Crystal record: La6As2SbBi3 (C2/m)

The starting structure is a calculated one from the Alexandria database (agm004618701).

Method
r2SCAN: meta-GGA DFT (our DFT code), gave the structure
PBEsol: plane-wave DFT (our DFT code), relaxed for itself
PET-MAD-S 1.6: machine-learned potential, relaxed for itself
HISS: hybrid DFT (our DFT code), relaxed for itself

Computing times, on virtual CPUs of a shared AMD EPYC server
Method | k-points | One run
r2SCAN (our DFT code) | 7×4×7 | 2.1 min on 2 CPUs
PBEsol (our DFT code) | 7×4×7 | 3 min on 1 CPU
r2SCAN+SOC (our DFT code) | 7×4×7 | 2.8 min on 6 CPUs
rMGGAC (VASP) | 7×4×7 | not given
HISS (our DFT code) | 7×4×7 | 73 s on 16 CPUs
HSE06 (our DFT code) | 7×4×7 | 85 s on 16 CPUs
PET-MAD-S 1.6 | n/a | under 1 s on 1 CPU
One run is the wall time to compute the 12-atom cell from scratch, at fixed geometry with those k-points, plus any analysis of its bands, orbitals and charges, which differs between methods.

HISS tends to make a metal's bands too wide and its moments too large, so a GGA is often nearer to measurement. HISS is a doubly range-separated hybrid on PBE, with exact exchange only at middle range. The density of states is a broadened average over interpolated bands, and can be 20% or more from the value at the Fermi level itself.

Structure
The crystal is monoclinic (C2/m). Its primitive cell in fractional coordinates:
a, b, c = 4.58, 9.201, 10.267 Å; α, β, γ = 103.17°, 102.89°, 90°
As 0.3319 0.1646 0.6638
As 0.6681 0.8354 0.3362
Sb 0 0.5 0
La 0.1673 0.5967 0.3347
La 0.8327 0.4033 0.6653
La 0.1713 0.0731 0.3425
La 0.8287 0.9269 0.6575
La 0.4942 0.2491 0.9884
La 0.5058 0.7509 0.0116
Bi 0 0 0
Bi 0.3351 0.6679 0.6702
Bi 0.6649 0.3321 0.3298

Properties
Property | r2SCAN | PBEsol | PET-MAD-S 1.6 | HISS
Formation energy (eV/atom) | −1.504 | −1.232 | −1.475 | n/a
Volume per atom (Å³) | 34.17 | 32.59 | 33.84 | 33.87
Bulk modulus (GPa) | n/a | 59 | 47 | n/a
Density of states within 0.4 eV of E_F (states/eV per atom) | 0.14 | 0.24 | n/a | 0.08
Shear modulus (GPa) | n/a | 32 | 30 | n/a
Debye temperature from elasticity (K) | n/a | 216 | 210 | n/a
Highest phonon at Γ (cm⁻¹) | 149 | 149 | 141 | n/a

It has no band gap in r2SCAN, and the states at the Fermi level are mainly La d and Bi p. It has none in HISS or HSE06 either.

Stability
At 0 K, r2SCAN finds no imaginary vibration at the zone centre.